Relaxed structures: LiBi

Hydrostatic pressure was applied to LiBi. The atoms and the lattice relaxed at each pressure.

LiBi (P4/mmm), at 1 GPa, relaxed in PBEsol (GPAW):
{"group": "P4/mmm", "cell": {"a": 3.315, "c": 4.1}, "sites": [["Bi", "1a", 0, 0, 0], ["Li", "1d", 0.5, 0.5, 0.5]]}

LiBi (P4/mmm), at 2 GPa, relaxed in PBEsol (GPAW):
{"group": "P4/mmm", "cell": {"a": 3.301, "c": 4.039}, "sites": [["Bi", "1a", 0, 0, 0], ["Li", "1d", 0.5, 0.5, 0.5]]}

LiBi (P4/mmm), at 4 GPa, relaxed in PBEsol (GPAW):
{"group": "P4/mmm", "cell": {"a": 3.274, "c": 3.946}, "sites": [["Bi", "1a", 0, 0, 0], ["Li", "1d", 0.5, 0.5, 0.5]]}
